Crystal record: Mg2Zn2SnSiO8 (C2/m)

Mg2Zn2SnSiO8 was built from MgZnSnO4 (Imma; itself made from Zn2SnO4 by substitution) by replacing 50% of the Sn by Si in an ordered pattern.

Method
VASP relaxed the cell in r2SCAN, with PBE PAW potentials (O, Mg, Si, Zn, Sn_d), a 520 eV cutoff, Gaussian smearing of 0.02 eV. That geometry also served for the hybrid HSE06@PBE (GPAW). A copy was also relaxed with PBEsol (VASP).

Computing times, on virtual CPUs of a shared Intel Xeon server
Method | k-points | One run
r2SCAN (VASP) | 6×6×6 | not given
r2SCAN (GPAW) | 6×6×6 | 14 min on 8 CPUs
PBEsol (VASP) | 6×6×6 | not given
TPSS (VASP) | 6×6×6 | not given
HSE06@PBE (GPAW) | 3×3×3 | 5.1 min on 4 CPUs
One run is the wall time to compute the 14-atom cell from scratch, at fixed geometry with those k-points, plus any analysis of its bands, orbitals and charges, which differs between methods.

Properties
Property | Method and value
Band gap (eV) | r2SCAN gives 2.59, HSE06@PBE gives 3.87, PBEsol gives 1.88
Formation energy (eV/atom) | r2SCAN gives −2.299, PBEsol gives −2.153
Volume per atom (Å³) | r2SCAN gives 10.76, PBEsol gives 10.81
Harmonic-mean electron mass (m_e) | PBEsol gives 0.305

In r2SCAN the gap is indirect; the valence edge is mainly O p and Zn d; the conduction edge is mainly O s and Sn s.

Stability
At 0 K, the machine-learned potential SevenNet-0 finds no imaginary vibration at the zone centre. Its r2SCAN energy of mixing from MgZnSnO4 and MgZnSiO4 in the Imma structure is +25 meV/atom.

Structure
The crystal is monoclinic (C2/m). Its primitive cell in fractional coordinates:
a, b, c = 6.02, 5.97, 5.97 Å; α, β, γ = 120.78°, 120.39°, 88.76°
O 0.7101 0.7084 0.0016
O 0.2129 0.7341 0.4789
O 0.7241 0.2766 0.0049
O 0.7241 0.7192 0.4475
O 0.2759 0.2808 0.5525
O 0.2759 0.7234 0.9951
O 0.7871 0.2659 0.5211
O 0.2899 0.2916 0.9984
Mg 0.396 0.1391 0.2569
Mg 0.604 0.8609 0.7431
Zn 0 0.5 0
Zn 0 0 0.5
Si 0.5 0.5 0
Sn 0 0.5 0.5